Relaxed structures: COTe

A uniaxial stress strained COTe along [11-20]. Positive strain is tensile. Indices refer to the conventional cell of the ordered crystal (R3m). The atoms and the rest of the lattice relaxed, so that the only stress is the imposed one.

COTe (R3m), relaxed in vdW-DF-cx (VASP):
{"group": "R3m", "cell": {"a": 6.746, "c": 6.308}, "sites": [["C", "3a", 0, 0, 0.1829], ["O", "3a", 0, 0, 0.9967], ["Te", "3a", 0, 0, 0.4903]]}

COTe (R3m), -1% uniaxial strain along [11-20], relaxed in HSE06+D3 (VASP):
{"group": "Cm", "cell": {"a": 5.876, "b": 6.983, "c": 4.592, "beta": 107.02}, "sites": [["C", "2a", 0.1826, 0, 0.1826], ["O", "2a", 0.4995, 0.5, 0.9991], ["Te", "2a", 0.4877, 0, 0.4881]]}

COTe (R3m), -1% uniaxial strain along [11-20], relaxed in rVV10 (our DFT code):
{"group": "Cm", "cell": {"a": 5.658, "b": 6.563, "c": 4.358, "beta": 104.7}, "sites": [["C", "2a", 0.1812, 0, 0.1812], ["O", "2a", 0.4931, 0.5, 0.9921], ["Te", "2a", 0.4955, 0, 0.4965]]}

COTe (R3m), -1% uniaxial strain along [11-20], relaxed in r2SCAN+D3(BJ) (our DFT code):
{"group": "Cm", "cell": {"a": 5.737, "b": 6.68, "c": 4.427, "beta": 105.04}, "sites": [["C", "2a", 0.1823, 0, 0.1822], ["O", "2a", 0.4982, 0.5, 0.9975], ["Te", "2a", 0.4893, 0, 0.49]]}

COTe (R3m), -1% uniaxial strain along [11-20], relaxed in vdW-DF-cx (VASP):
{"group": "Cm", "cell": {"a": 5.739, "b": 6.68, "c": 4.433, "beta": 104.58}, "sites": [["C", "2a", 0.1829, 0, 0.1828], ["O", "2a", 0.4968, 0.5, 0.9962], ["Te", "2a", 0.4901, 0, 0.4908]]}

COTe (R3m), -1% uniaxial strain along [11-20], relaxed in optB88-vdW (CP2K):
{"group": "Cm", "cell": {"a": 5.695, "b": 6.611, "c": 4.388, "beta": 104.72}, "sites": [["C", "2a", 0.1816, 0, 0.1815], ["O", "2a", 0.4941, 0.5, 0.993], ["Te", "2a", 0.4941, 0, 0.4953]]}

COTe (R3m), +1% uniaxial strain along [11-20], relaxed in HSE06+D3 (VASP):
{"group": "Cm", "cell": {"a": 5.84, "b": 7.124, "c": 4.575, "beta": 106.59}, "sites": [["C", "2a", 0.1826, 0, 0.1826], ["O", "2a", 0.4991, 0.5, 0.9996], ["Te", "2a", 0.4882, 0, 0.4876]]}

COTe (R3m), +1% uniaxial strain along [11-20], relaxed in rVV10 (our DFT code):
{"group": "Cm", "cell": {"a": 5.612, "b": 6.696, "c": 4.344, "beta": 104.16}, "sites": [["C", "2a", 0.1811, 0, 0.1812], ["O", "2a", 0.4923, 0.5, 0.9933], ["Te", "2a", 0.4964, 0, 0.4953]]}

COTe (R3m), +1% uniaxial strain along [11-20], relaxed in r2SCAN+D3(BJ) (our DFT code):
{"group": "Cm", "cell": {"a": 5.693, "b": 6.815, "c": 4.416, "beta": 104.55}, "sites": [["C", "2a", 0.1822, 0, 0.1823], ["O", "2a", 0.4976, 0.5, 0.9983], ["Te", "2a", 0.49, 0, 0.4892]]}

COTe (R3m), +1% uniaxial strain along [11-20], relaxed in vdW-DF-cx (VASP):
{"group": "Cm", "cell": {"a": 5.724, "b": 6.815, "c": 4.419, "beta": 104.31}, "sites": [["C", "2a", 0.1828, 0, 0.1829], ["O", "2a", 0.4965, 0.5, 0.997], ["Te", "2a", 0.4904, 0, 0.49]]}

COTe (R3m), +1% uniaxial strain along [11-20], relaxed in optB88-vdW (CP2K):
{"group": "Cm", "cell": {"a": 5.653, "b": 6.745, "c": 4.376, "beta": 104.22}, "sites": [["C", "2a", 0.1815, 0, 0.1816], ["O", "2a", 0.4933, 0.5, 0.9944], ["Te", "2a", 0.495, 0, 0.4938]]}

COTe (R3m), +2% uniaxial strain along [11-20], relaxed in HSE06+D3 (VASP):
{"group": "Cm", "cell": {"a": 5.822, "b": 7.195, "c": 4.568, "beta": 106.36}, "sites": [["C", "2a", 0.1825, 0, 0.1827], ["O", "2a", 0.4989, 0.5, 0.9998], ["Te", "2a", 0.4883, 0, 0.4873]]}

COTe (R3m), +2% uniaxial strain along [11-20], relaxed in rVV10 (our DFT code):
{"group": "Cm", "cell": {"a": 5.592, "b": 6.762, "c": 4.339, "beta": 103.93}, "sites": [["C", "2a", 0.1811, 0, 0.1812], ["O", "2a", 0.4919, 0.5, 0.9938], ["Te", "2a", 0.4968, 0, 0.4948]]}

COTe (R3m), +2% uniaxial strain along [11-20], relaxed in r2SCAN+D3(BJ) (our DFT code):
{"group": "Cm", "cell": {"a": 5.675, "b": 6.882, "c": 4.412, "beta": 104.35}, "sites": [["C", "2a", 0.1822, 0, 0.1823], ["O", "2a", 0.4973, 0.5, 0.9987], ["Te", "2a", 0.4903, 0, 0.4888]]}

COTe (R3m), +2% uniaxial strain along [11-20], relaxed in vdW-DF-cx (VASP):
{"group": "Cm", "cell": {"a": 5.718, "b": 6.882, "c": 4.414, "beta": 104.2}, "sites": [["C", "2a", 0.1828, 0, 0.1829], ["O", "2a", 0.4964, 0.5, 0.9974], ["Te", "2a", 0.4906, 0, 0.4895]]}

COTe (R3m), +2% uniaxial strain along [11-20], relaxed in optB88-vdW (CP2K):
{"group": "Cm", "cell": {"a": 5.64, "b": 6.811, "c": 4.371, "beta": 104.0}, "sites": [["C", "2a", 0.1815, 0, 0.1816], ["O", "2a", 0.4934, 0.5, 0.9945], ["Te", "2a", 0.4948, 0, 0.4937]]}

COTe (R3m), +2% uniaxial strain along [11-20], other dimensions held, relaxed in HSE06+D3 (VASP):
{"group": "Cm", "cell": {"a": 5.854, "b": 7.195, "c": 4.583, "beta": 106.78}, "sites": [["C", "2a", 0.1826, 0, 0.1826], ["O", "2a", 0.499, 0.5, 0.9997], ["Te", "2a", 0.4882, 0, 0.4875]]}
